Relaxed structures: V2CoNi2Si4

One point defect at a time was put into V2CoNi2Si4: Si vacancy (next to 1 Co, 3 Ni and 6 Si); Ni vacancy (next to 7 Si and 1 V). The perfect cell has 36 atoms. Its lattice was held, and the atoms relaxed.

A neutral Si vacancy (next to 1 Co, 3 Ni and 6 Si) in V2CoNi2Si4 (P3m1), 36-atom cell, spin-polarized, relaxed in PBEsol:
{"group": "P3m1", "cell": {"a": 7.529, "c": 9.689}, "sites": [["Co", "1a", 0, 0, 0.6805], ["Co", "3d", 0.5001, 0.0002, 0.6636], ["Ni", "1b", "1/3", "2/3", 0.9979], ["Ni", "1c", "2/3", "1/3", 0.3343], ["Ni", "3d", 0.1596, 0.3191, 0.34], ["Ni", "3d", 0.3383, 0.1692, 0.993], ["Si", "1b", "1/3", "2/3", 0.7518], ["Si", "1c", "2/3", "1/3", 0.0865], ["Si", "1c", "2/3", "1/3", 0.5835], ["Si", "3d", 0.0016, 0.5008, 0.9025], ["Si", "3d", 0.1667, 0.3334, 0.0843], ["Si", "3d", 0.1685, 0.337, 0.589], ["Si", "3d", 0.3377, 0.1689, 0.7506], ["V", "1a", 0, 0, 0.4441], ["V", "1b", "1/3", "2/3", 0.2506], ["V", "3d", 0.0028, 0.5014, 0.4251], ["V", "3d", 0.3281, 0.1641, 0.2407]]}

A neutral Ni vacancy (next to 7 Si and 1 V) in V2CoNi2Si4 (P3m1), 36-atom cell, spin-polarized, relaxed in PBEsol:
{"group": "P3m1", "cell": {"a": 7.529, "c": 9.689}, "sites": [["Co", "1c", "2/3", "1/3", 0.6651], ["Co", "3d", 0.165, 0.3299, 0.6725], ["Ni", "1b", "1/3", "2/3", 0.3526], ["Ni", "3d", 0.3311, 0.1655, 0.3346], ["Ni", "3d", 0.5007, 0.0014, 0.994], ["Si", "1a", 0, 0, 0.7424], ["Si", "1b", "1/3", "2/3", 0.0834], ["Si", "1b", "1/3", "2/3", 0.5908], ["Si", "1c", "2/3", "1/3", 0.9013], ["Si", "3d", 0.1647, 0.3294, 0.9134], ["Si", "3d", 0.3373, 0.1687, 0.5842], ["Si", "3d", 0.3465, 0.1732, 0.087], ["Si", "3d", 0.5003, 0.0006, 0.7508], ["V", "1a", 0, 0, 0.206], ["V", "1c", "2/3", "1/3", 0.4213], ["V", "3d", 0.0108, 0.5054, 0.2481], ["V", "3d", 0.1621, 0.3243, 0.4288]]}
